Sr2CeZrN4 (P2/c)

Sr2CeZrN4 was modelled from SrCeN2 (R-3m) by making a 2 + 2 superlattice of Ce and Zr (11-20) planes.

We optimised the atoms and lattice with plane-wave HSE06 in VASP, keeping the symmetry. For comparison we relaxed it with r2SCAN (VASP) and the machine-learned potential PET-OMat-S+D3(BJ).

Computing times, on virtual CPUs of a shared Intel Xeon server
Method | k-points | One run
HSE06 (VASP) | 3×3×3 | 28 min on 16 CPUs
r2SCAN (VASP) | 4×4×4 | 4.3 min on 8 CPUs
SCAN+rVV10 (VASP) | 4×4×4 | 7.1 min on 6 CPUs
r2SCAN+rVV10 (VASP) | 4×4×4 | 4.4 min on 6 CPUs
Hartree-Fock (VASP) | 2×2×2 | 12 min on 12 CPUs
PET-OMat-S+D3(BJ) | n/a | under 1 s on 1 CPU
One run is the wall time to compute the 16-atom cell from scratch, at fixed geometry with those k-points, plus any analysis of its bands, orbitals and charges, which differs between methods. Semilocal runs correct the energies, forces and stresses of HSE06 (VASP) for a coarse k-mesh, and a single run's time leaves them out.

The HSE06 k-mesh is coarse, which can put its gap about 0.05 eV off.

The crystal is monoclinic, P2/c (No. 13), with a = 6.268 Å, b = 6.981 Å, c = 6.039 Å, β = 108.8°. Its sites are N 4g (0.300, 0.378, 0.009), 4g (0.296, 0.140, 0.525); Sr 2e (0, 0.382, 1/4), 2e (0, 0.128, 3/4); Zr 2f (1/2, 0.628, 1/4); Ce 2f (1/2, 0.134, 1/4).

Band gap (eV): HSE06 gives 1.67, r2SCAN gives 1.09
Formation energy (eV/atom): HSE06 gives −1.393, r2SCAN gives −1.515, PET-OMat-S+D3(BJ) gives −1.434
Volume per atom (Å³): HSE06 gives 15.64, r2SCAN gives 15.85, PET-OMat-S+D3(BJ) gives 15.60
Bulk modulus (GPa): PET-OMat-S+D3(BJ) gives 135
Harmonic-mean hole mass (m_e): HSE06 gives 0.73, r2SCAN gives 0.74

In HSE06 the valence edge is mainly N p. Hartree-Fock typically makes a semiconductor's gap 5.9 eV too wide. Hartree-Fock in the program VASP disagrees on the band gap, giving 8.19 eV. PBEsol in the program GPAW disagrees on the band gap, giving 0.66 eV.

At 0 K, PET-OMat-S+D3(BJ) finds no imaginary vibration at the zone centre.